Relaxed structures: Ga2Al5P4Sb3

The amount of Sn in Ga2Al5P4Sb3 was varied, by putting it in place of one Al atom (site 1 of 5) in cells of 56 and 14 atoms. In each cell the atoms and the lattice relaxed.

Ga2Al5P4Sb3 (R3m), relaxed in LDA (VASP):
{"group": "R3m", "cell": {"a": 4.04, "c": 69.621}, "sites": [["Al", "3a", 0, 0, 0.1376], ["Al", "3a", 0, 0, 0.2868], ["Al", "3a", 0, 0, 0.4271], ["Al", "3a", 0, 0, 0.7165], ["Al", "3a", 0, 0, 0.8574], ["Ga", "3a", 0, 0, 0.0063], ["Ga", "3a", 0, 0, 0.5676], ["P", "3a", 0, 0, 0.1037], ["P", "3a", 0, 0, 0.3932], ["P", "3a", 0, 0, 0.534], ["P", "3a", 0, 0, 0.6827], ["Sb", "3a", 0, 0, 0.2489], ["Sb", "3a", 0, 0, 0.8196], ["Sb", "3a", 0, 0, 0.9687]]}

Ga2Al5P4Sb3 (R3m), relaxed in SOGGA (VASP):
{"group": "R3m", "cell": {"a": 4.052, "c": 69.873}, "sites": [["Al", "3a", 0, 0, 0.1374], ["Al", "3a", 0, 0, 0.2868], ["Al", "3a", 0, 0, 0.4271], ["Al", "3a", 0, 0, 0.7166], ["Al", "3a", 0, 0, 0.8574], ["Ga", "3a", 0, 0, 0.0065], ["Ga", "3a", 0, 0, 0.5674], ["P", "3a", 0, 0, 0.1036], ["P", "3a", 0, 0, 0.3932], ["P", "3a", 0, 0, 0.5339], ["P", "3a", 0, 0, 0.6828], ["Sb", "3a", 0, 0, 0.249], ["Sb", "3a", 0, 0, 0.8195], ["Sb", "3a", 0, 0, 0.9688]]}

Ga2Al5P4Sb3 (R3m), relaxed in r2SCAN+SOC (our DFT code):
{"group": "R3m", "cell": {"a": 4.074, "c": 70.176}, "sites": [["Al", "3a", 0, 0, 0.1427], ["Al", "3a", 0, 0, 0.2834], ["Al", "3a", 0, 0, 0.5728], ["Al", "3a", 0, 0, 0.7132], ["Al", "3a", 0, 0, 0.8623], ["Ga", "3a", 0, 0, 0.4324], ["Ga", "3a", 0, 0, 0.994], ["P", "3a", 0, 0, 0.3172], ["P", "3a", 0, 0, 0.4661], ["P", "3a", 0, 0, 0.6067], ["P", "3a", 0, 0, 0.8961], ["Sb", "3a", 0, 0, 0.0317], ["Sb", "3a", 0, 0, 0.1805], ["Sb", "3a", 0, 0, 0.7511]]}

Ga2Al5P4Sb3 (R3m), relaxed in HSE06 (our DFT code):
{"group": "R3m", "cell": {"a": 4.074, "c": 70.135}, "sites": [["Al", "3a", 0, 0, 0.1427], ["Al", "3a", 0, 0, 0.2833], ["Al", "3a", 0, 0, 0.5727], ["Al", "3a", 0, 0, 0.7133], ["Al", "3a", 0, 0, 0.8622], ["Ga", "3a", 0, 0, 0.4324], ["Ga", "3a", 0, 0, 0.994], ["P", "3a", 0, 0, 0.3171], ["P", "3a", 0, 0, 0.4661], ["P", "3a", 0, 0, 0.6066], ["P", "3a", 0, 0, 0.8961], ["Sb", "3a", 0, 0, 0.0318], ["Sb", "3a", 0, 0, 0.1806], ["Sb", "3a", 0, 0, 0.7511]]}

Sn substituting for Al (site 1 of 5) in Ga2Al5P4Sb3 (R3m), 5% Sn, relaxed in r2SCAN (our DFT code) (doubtful: the k-mesh, or the interpolation on it, may be too coarse):
{"group": "R3m", "cell": {"a": 8.193, "c": 70.02}, "sites": [["Al", "3a", 0, 0, 0.1427], ["Al", "3a", 0, 0, 0.5728], ["Al", "3a", 0, 0, 0.7134], ["Al", "3a", 0, 0, 0.8616], ["Al", "9b", 0.0002, 0.5001, 0.8623], ["Al", "9b", 0.0006, 0.5003, 0.7132], ["Al", "9b", 0.0006, 0.5003, 0.1426], ["Al", "9b", 0.0029, 0.5015, 0.5721], ["Al", "9b", 0.0033, 0.5017, 0.2837], ["Ga", "3a", 0, 0, 0.4322], ["Ga", "3a", 0, 0, 0.994], ["Ga", "9b", 0.1668, 0.3336, 0.7657], ["Ga", "9b", 0.1687, 0.3374, 0.3275], ["P", "3a", 0, 0, 0.3188], ["P", "3a", 0, 0, 0.466], ["P", "3a", 0, 0, 0.6068], ["P", "3a", 0, 0, 0.8954], ["P", "9b", 0.0194, 0.5097, 0.6061], ["P", "9b", 0.1667, 0.3335, 0.7995], ["P", "9b", 0.1669, 0.3337, 0.2296], ["P", "9b", 0.1669, 0.3339, 0.6508], ["Sb", "3a", 0, 0, 0.0317], ["Sb", "3a", 0, 0, 0.1807], ["Sb", "3a", 0, 0, 0.7513], ["Sb", "9b", 0.0003, 0.5002, 0.7511], ["Sb", "9b", 0.0015, 0.5007, 0.1805], ["Sb", "9b", 0.1669, 0.3337, 0.3653], ["Sn", "3a", 0, 0, 0.2827]]}

Sn substituting for Al (site 1 of 5) in Ga2Al5P4Sb3 (R3m), 5% Sn, relaxed in PBEsol (our DFT code) (doubtful: the k-mesh, or the interpolation on it, may be too coarse):
{"group": "R3m", "cell": {"a": 8.168, "c": 69.802}, "sites": [["Al", "3a", 0, 0, 0.1427], ["Al", "3a", 0, 0, 0.5727], ["Al", "3a", 0, 0, 0.7135], ["Al", "3a", 0, 0, 0.8618], ["Al", "9b", 0.0001, 0.5001, 0.8624], ["Al", "9b", 0.0006, 0.5003, 0.1426], ["Al", "9b", 0.0009, 0.5004, 0.7132], ["Al", "9b", 0.002, 0.501, 0.572], ["Al", "9b", 0.0045, 0.5022, 0.2836], ["Ga", "3a", 0, 0, 0.4322], ["Ga", "3a", 0, 0, 0.9937], ["Ga", "9b", 0.1669, 0.3338, 0.7658], ["Ga", "9b", 0.1691, 0.3382, 0.3274], ["P", "3a", 0, 0, 0.319], ["P", "3a", 0, 0, 0.466], ["P", "3a", 0, 0, 0.6067], ["P", "3a", 0, 0, 0.8957], ["P", "9b", 0.0179, 0.5089, 0.6061], ["P", "9b", 0.1668, 0.3335, 0.7996], ["P", "9b", 0.1669, 0.3338, 0.2297], ["P", "9b", 0.1669, 0.3338, 0.6507], ["Sb", "3a", 0, 0, 0.0315], ["Sb", "3a", 0, 0, 0.1807], ["Sb", "3a", 0, 0, 0.7514], ["Sb", "9b", 0.0004, 0.5002, 0.7511], ["Sb", "9b", 0.0014, 0.5007, 0.1805], ["Sb", "9b", 0.1669, 0.3339, 0.3652], ["Sn", "3a", 0, 0, 0.2829]]}

Sn substituting for Al (site 1 of 5) in Ga2Al5P4Sb3 (R3m), 5% Sn, relaxed in SOGGA (VASP) (doubtful: the k-mesh, or the interpolation on it, may be too coarse):
{"group": "R3m", "cell": {"a": 8.146, "c": 69.644}, "sites": [["Al", "3a", 0, 0, 0.3574], ["Al", "3a", 0, 0, 0.638], ["Al", "3a", 0, 0, 0.7865], ["Al", "3a", 0, 0, 0.9273], ["Al", "9b", 0.1668, 0.3335, 0.9707], ["Al", "9b", 0.1669, 0.3339, 0.6908], ["Al", "9b", 0.1671, 0.3342, 0.1201], ["Al", "9b", 0.1676, 0.3353, 0.2613], ["Al", "9b", 0.1689, 0.3378, 0.5498], ["Ga", "3a", 0, 0, 0.0677], ["Ga", "3a", 0, 0, 0.5065], ["Ga", "9b", 0.0004, 0.5002, 0.0675], ["Ga", "9b", 0.0049, 0.5024, 0.5062], ["P", "3a", 0, 0, 0.034], ["P", "3a", 0, 0, 0.181], ["P", "3a", 0, 0, 0.6041], ["P", "3a", 0, 0, 0.8933], ["P", "9b", 0.0002, 0.5001, 0.0337], ["P", "9b", 0.0005, 0.5002, 0.6034], ["P", "9b", 0.0006, 0.5003, 0.1826], ["P", "9b", 0.1755, 0.3509, 0.2272], ["Sb", "3a", 0, 0, 0.3193], ["Sb", "3a", 0, 0, 0.4687], ["Sb", "3a", 0, 0, 0.7486], ["Sb", "9b", 0.0005, 0.5002, 0.4684], ["Sb", "9b", 0.1669, 0.3337, 0.0822], ["Sb", "9b", 0.1674, 0.3348, 0.6528], ["Sn", "3a", 0, 0, 0.2172]]}

Sn substituting for Al (site 1 of 5) in Ga2Al5P4Sb3 (R3m), 5% Sn, relaxed in r2SCAN+SOC (our DFT code) (doubtful: the k-mesh, or the interpolation on it, may be too coarse):
{"group": "R3m", "cell": {"a": 8.192, "c": 70.014}, "sites": [["Al", "3a", 0, 0, 0.1427], ["Al", "3a", 0, 0, 0.5728], ["Al", "3a", 0, 0, 0.7134], ["Al", "3a", 0, 0, 0.8616], ["Al", "9b", 0.0002, 0.5001, 0.8623], ["Al", "9b", 0.0006, 0.5003, 0.7132], ["Al", "9b", 0.0006, 0.5003, 0.1426], ["Al", "9b", 0.0029, 0.5014, 0.5721], ["Al", "9b", 0.0033, 0.5017, 0.2837], ["Ga", "3a", 0, 0, 0.4322], ["Ga", "3a", 0, 0, 0.994], ["Ga", "9b", 0.1668, 0.3336, 0.7657], ["Ga", "9b", 0.1687, 0.3374, 0.3275], ["P", "3a", 0, 0, 0.3188], ["P", "3a", 0, 0, 0.466], ["P", "3a", 0, 0, 0.6068], ["P", "3a", 0, 0, 0.8954], ["P", "9b", 0.0193, 0.5097, 0.6061], ["P", "9b", 0.1667, 0.3335, 0.7995], ["P", "9b", 0.1669, 0.3337, 0.2296], ["P", "9b", 0.1669, 0.3339, 0.6508], ["Sb", "3a", 0, 0, 0.0317], ["Sb", "3a", 0, 0, 0.1807], ["Sb", "3a", 0, 0, 0.7513], ["Sb", "9b", 0.0003, 0.5001, 0.7511], ["Sb", "9b", 0.0014, 0.5007, 0.1805], ["Sb", "9b", 0.1669, 0.3337, 0.3653], ["Sn", "3a", 0, 0, 0.2827]]}

Sn substituting for Al (site 1 of 5) in Ga2Al5P4Sb3 (R3m), 5% Sn, relaxed in HSE06 (our DFT code) (doubtful: the k-mesh, or the interpolation on it, may be too coarse):
{"group": "R3m", "cell": {"a": 8.191, "c": 70.019}, "sites": [["Al", "3a", 0, 0, 0.1428], ["Al", "3a", 0, 0, 0.573], ["Al", "3a", 0, 0, 0.7133], ["Al", "3a", 0, 0, 0.8615], ["Al", "9b", 0.0001, 0.5, 0.8624], ["Al", "9b", 0.0002, 0.5001, 0.2838], ["Al", "9b", 0.0004, 0.5002, 0.7133], ["Al", "9b", 0.0008, 0.5004, 0.1427], ["Al", "9b", 0.0036, 0.5018, 0.5723], ["Ga", "3a", 0, 0, 0.4322], ["Ga", "3a", 0, 0, 0.994], ["Ga", "9b", 0, 0.5, 0.4324], ["Ga", "9b", 0.1674, 0.3347, 0.3274], ["P", "3a", 0, 0, 0.3176], ["P", "3a", 0, 0, 0.466], ["P", "3a", 0, 0, 0.6069], ["P", "3a", 0, 0, 0.8952], ["P", "9b", 0, 0.5, 0.3175], ["P", "9b", 0.0003, 0.5002, 0.8964], ["P", "9b", 0.0261, 0.5131, 0.6062], ["P", "9b", 0.1667, 0.3334, 0.7996], ["Sb", "3a", 0, 0, 0.0319], ["Sb", "3a", 0, 0, 0.1808], ["Sb", "3a", 0, 0, 0.7512], ["Sb", "9b", 0.0004, 0.5002, 0.7512], ["Sb", "9b", 0.0004, 0.5002, 0.0319], ["Sb", "9b", 0.0019, 0.501, 0.1806], ["Sn", "3a", 0, 0, 0.2808]]}

Sn substituting for Al (site 1 of 5) in Ga2Al5P4Sb3 (R3m), 20% Sn, relaxed in r2SCAN (our DFT code):
14
Lattice="-2.091 3.6218 0 2.091 3.6218 0 2.091 -1.2073 -23.2204" pbc="T T T"
Sb 0 2.415 -20.948
Al 2.091 3.622 -19.965
Sb 2.091 3.622 -17.302
Ga 2.091 1.207 -16.33
P 2.091 1.207 -13.957
Al 0 2.415 -13.301
Sb 0 2.415 -10.632
Al 2.091 3.622 -9.641
P 2.091 3.622 -7.259
Al 0 4.829 -6.649
P 0 4.829 -4.257
Sn 0 2.415 -3.514
P 0 2.415 -0.982
Ga 2.091 3.622 -0.39

Sn substituting for Al (site 1 of 5) in Ga2Al5P4Sb3 (R3m), 20% Sn, relaxed in PBEsol (our DFT code):
14
Lattice="-2.082 3.6061 0 2.082 3.6061 0 2.082 -1.202 -23.1579" pbc="T T T"
Sb 0 2.404 -20.897
Al 2.082 3.606 -19.904
Sb 2.082 3.606 -17.252
Ga 2.082 1.202 -16.277
P 2.082 1.202 -13.912
Al 0 2.404 -13.268
Sb 0 2.404 -10.607
Al 2.082 3.606 -9.61
P 2.082 3.606 -7.233
Al 0 4.808 -6.649
P 0 4.808 -4.259
Sn 0 2.404 -3.508
P 0 2.404 -0.975
Ga 2.082 3.606 -0.386

Sn substituting for Al (site 1 of 5) in Ga2Al5P4Sb3 (R3m), 20% Sn, relaxed in LDA (VASP):
14
Lattice="-2.0701 3.5855 0 2.0701 3.5855 0 2.0701 -1.1952 -23.0128" pbc="T T T"
Sb 0 2.39 -20.777
Al 2.07 3.586 -19.784
Sb 2.07 3.586 -17.143
Ga 2.07 1.195 -16.18
P 2.07 1.195 -13.834
Al 0 2.39 -13.193
Sb 0 2.39 -10.544
Al 2.07 3.586 -9.546
P 2.07 3.586 -7.18
Al 0 4.781 -6.601
P 0 4.781 -4.223
Sn 0 2.39 -3.476
P 0 2.39 -0.96
Ga 2.07 3.586 -0.389

Sn substituting for Al (site 1 of 5) in Ga2Al5P4Sb3 (R3m), 20% Sn, relaxed in SOGGA (VASP):
14
Lattice="-2.0761 3.596 0 2.0761 3.596 0 2.0761 -1.1987 -23.0465" pbc="T T T"
Sb 0 2.397 -20.82
Al 2.076 3.596 -19.816
Sb 2.076 3.596 -17.168
Ga 2.076 1.199 -16.194
P 2.076 1.199 -13.84
Al 0 2.397 -13.208
Sb 0 2.397 -10.55
Al 2.076 3.596 -9.544
P 2.076 3.596 -7.172
Al 0 4.795 -6.62
P 0 4.795 -4.233
Sn 0 2.397 -3.493
P 0 2.397 -0.972
Ga 2.076 3.596 -0.409

Sn substituting for Al (site 1 of 5) in Ga2Al5P4Sb3 (R3m), 20% Sn, relaxed in r2SCAN+SOC (our DFT code):
14
Lattice="-2.0912 3.6221 0 2.0912 3.6221 0 2.0912 -1.2074 -23.2072" pbc="T T T"
Sb 0 2.415 -20.939
Al 2.091 3.622 -19.957
Sb 2.091 3.622 -17.294
Ga 2.091 1.207 -16.322
P 2.091 1.207 -13.949
Al 0 2.415 -13.294
Sb 0 2.415 -10.625
Al 2.091 3.622 -9.635
P 2.091 3.622 -7.253
Al 0 4.829 -6.641
P 0 4.829 -4.251
Sn 0 2.415 -3.51
P 0 2.415 -0.981
Ga 2.091 3.622 -0.394

Sn substituting for Al (site 1 of 5) in Ga2Al5P4Sb3 (R3m), 20% Sn, relaxed in HSE06 (our DFT code):
14
Lattice="-2.0905 3.6209 0 2.0905 3.6209 0 2.0905 -1.207 -23.1412" pbc="T T T"
Sb 0 2.414 -20.882
Al 2.091 3.621 -19.901
Sb 2.091 3.621 -17.246
Ga 2.091 1.207 -16.274
P 2.091 1.207 -13.901
Al 0 2.414 -13.247
Sb 0 2.414 -10.583
Al 2.091 3.621 -9.596
P 2.091 3.621 -7.218
Al 0 4.828 -6.609
P 0 4.828 -4.223
Sn 0 2.414 -3.544
P 0 2.414 -1.01
Ga 2.091 3.621 -0.399
